Relaxed structures: CrNi5P

In CrNi5P, one P atom in 4 was replaced by As or Se. All runs used one cell of 28 atoms, in which the atoms and the lattice relaxed.

CrNi5P (P4/mmm), spin-polarized, relaxed in r2SCAN:
{"group": "P4/mmm", "cell": {"a": 3.571, "c": 6.213}, "sites": [["Cr", "1a", 0, 0, 0], ["Ni", "1c", 0.5, 0.5, 0], ["Ni", "4i", 0, 0.5, 0.2894], ["P", "1d", 0.5, 0.5, 0.5]]}

As substituting for P in CrNi5P (P4/mmm), 1 in 4, spin-polarized, relaxed in r2SCAN:
{"group": "I4/mmm", "cell": {"a": 7.169, "c": 12.513}, "sites": [["As", "2b", 0, 0, 0.5], ["Cr", "8f", 0.25, 0.25, 0.25], ["Ni", "4d", 0, 0.5, 0.25], ["Ni", "4e", 0, 0, 0.25], ["Ni", "16n", 0, 0.2493, 0.1052], ["Ni", "16n", 0, 0.2563, 0.391], ["P", "2a", 0, 0, 0], ["P", "4c", 0, 0.5, 0]]}

As substituting for P in CrNi5P (P4/mmm), 1 in 4, spin-polarized, relaxed in PBEsol:
{"group": "I4/mmm", "cell": {"a": 7.144, "c": 12.373}, "sites": [["As", "2b", 0, 0, 0.5], ["Cr", "8f", 0.25, 0.25, 0.25], ["Ni", "4d", 0, 0.5, 0.25], ["Ni", "4e", 0, 0, 0.2499], ["Ni", "16n", 0, 0.2493, 0.1066], ["Ni", "16n", 0, 0.2557, 0.3896], ["P", "2a", 0, 0, 0], ["P", "4c", 0, 0.5, 0]]}

Se substituting for P in CrNi5P (P4/mmm), 1 in 4, spin-polarized, relaxed in r2SCAN:
{"group": "I4/mmm", "cell": {"a": 7.179, "c": 12.527}, "sites": [["Cr", "8f", 0.25, 0.25, 0.25], ["Ni", "4d", 0, 0.5, 0.25], ["Ni", "4e", 0, 0, 0.2484], ["Ni", "16n", 0, 0.2495, 0.1049], ["Ni", "16n", 0, 0.2563, 0.3902], ["P", "2a", 0, 0, 0], ["P", "4c", 0, 0.5, 0], ["Se", "2b", 0, 0, 0.5]]}

Se substituting for P in CrNi5P (P4/mmm), 1 in 4, spin-polarized, relaxed in PBEsol:
{"group": "I4/mmm", "cell": {"a": 7.15, "c": 12.393}, "sites": [["Cr", "8f", 0.25, 0.25, 0.25], ["Ni", "4d", 0, 0.5, 0.25], ["Ni", "4e", 0, 0, 0.2485], ["Ni", "16n", 0, 0.2495, 0.1062], ["Ni", "16n", 0, 0.2557, 0.3888], ["P", "2a", 0, 0, 0], ["P", "4c", 0, 0.5, 0], ["Se", "2b", 0, 0, 0.5]]}
